Crystal record: K2AgI2Br (Immm)

K2AgI2Br was built from K2NaI3 (Immm) by replacing 33.3% of the I by Br in an ordered pattern, then replacing Na by Ag.

How was it computed?
Structure relaxed by r2SCAN in our DFT code. Also run on that structure: the hybrid HSE06 (Quantum ESPRESSO). Relaxed separately: PBEsol (our DFT code).

Computing times, on virtual CPUs of a shared AMD EPYC server
Method | k-points | One run
r2SCAN (our DFT code) | 6×6×6 | 64 s on 1 CPU
PBEsol (our DFT code) | 6×6×6 | 34 s on 1 CPU
MS2 (GPAW) | 6×6×6 | not given
TASK (VASP) | 6×6×6 | not given
HSE12 (VASP) | 3×3×3 | not given
HSE06 (Quantum ESPRESSO) | 3×3×3 | not given
One run is the wall time to compute the 6-atom cell from scratch, at fixed geometry with those k-points, plus any analysis of its bands, orbitals and charges, which differs between methods.

A machine-learned potential finds that this structure, once disturbed, distorts and gains at least 30 meV per atom. Spin-orbit coupling is left out of the properties listed below, though the crystal holds I. The formation energy's elemental references include the Br2 molecule and the I2 molecule.

Where are the atoms?
{"space_group": "Immm (No. 71)", "abc_angstrom": [4.5, 6.946, 14.088], "angles": [90, 90, 90], "sites": [["Ag", "2a", 0, 0, 0], ["K", "4i", 0, 0, 0.3412], ["Br", "2d", 0, 0.5, 0], ["I", "4j", 0.5, 0, 0.1439]]}

What does the calculation predict?
Property | Method and value
Band gap (eV) | r2SCAN gives 2.76, HSE06 gives 3.38, PBEsol gives 2.08
Formation energy (eV/atom) | r2SCAN gives −1.385, PBEsol gives −1.207
Volume per atom (Å³) | r2SCAN gives 36.70, PBEsol gives 35.14
Harmonic-mean electron mass (m_e) | r2SCAN gives 0.341, PBEsol gives 0.301
Harmonic-mean hole mass (m_e) | r2SCAN gives 0.99, PBEsol gives 0.87
Mean electronic permittivity | r2SCAN gives 3.31, PBEsol gives 3.72

In r2SCAN the gap is indirect; the valence edge is mainly I p and Ag d; the conduction edge is mainly K s and Ag s. TASK in the program VASP disagrees on the harmonic-mean electron mass, giving 0.520 m_e.

What is known of its stability?
At 0 K, r2SCAN finds it unstable, with imaginary vibration at the zone centre (down to 52i cm⁻¹).